BaSrNBr (R3m)

The starting structure is that of Ba2NBr (R-3m), with half of the Ba replaced by Sr in one ordered arrangement.

Method
We optimised the atoms and lattice with plane-wave PBEsol in VASP, keeping the symmetry. We then ran the hybrid HSE06@PBE (GPAW) and LAK (VASP) on the result. For comparison we relaxed it with the machine-learned potential PET-MAD-S 1.6.

Computing times, on virtual CPUs of a shared server
Method | k-points | One run
PBEsol (VASP) | 8×8×8 | not given
LAK (VASP) | 8×8×8 | not given
HSE06@PBE (GPAW) | 4×4×4 | 6.1 min on 2 CPUs
PET-MAD-S 1.6 | n/a | under 1 s on 1 CPU
One run is the wall time to compute the 4-atom cell from scratch, at fixed geometry with those k-points, plus any analysis of its bands, orbitals and charges, which differs between methods.

The formation energy's elemental references include the Br2 molecule.

Structure
Trigonal, R3m (No. 160, hexagonal axes), with a = 3.988 Å, c = 22.809 Å
N 3a (0, 0, 0.4959)
Br 3a (0, 0, 0.0068)
Sr 3a (0, 0, 0.7703)
Ba 3a (0, 0, 0.2269)

Ba has 3 Br at 3.46 and 3 N at 2.73 Å; Sr has 3 Br at 3.19 and 3 N at 2.67 Å.

Stability
At 0 K, PBEsol finds no imaginary vibration at the zone centre.

Properties
Band gap (eV): PBEsol gives 1.49, HSE06@PBE gives 2.58, LAK gives 1.85
Formation energy (eV/atom): PBEsol gives −1.364, PET-MAD-S 1.6 gives −1.561
Volume per atom (Å³): PBEsol gives 26.18, PET-MAD-S 1.6 gives 26.92
Mean static permittivity: PBEsol gives 19.4
Bulk modulus (GPa): PET-MAD-S 1.6 gives 43
Harmonic-mean electron mass (m_e): PBEsol gives 0.569
Mean electronic permittivity: PBEsol gives 5.54
Highest TO phonon at Γ (cm⁻¹): PBEsol gives 365, PET-MAD-S 1.6 gives 356

In PBEsol the valence edge is mainly N p; the conduction edge is mainly Ba d and Sr d.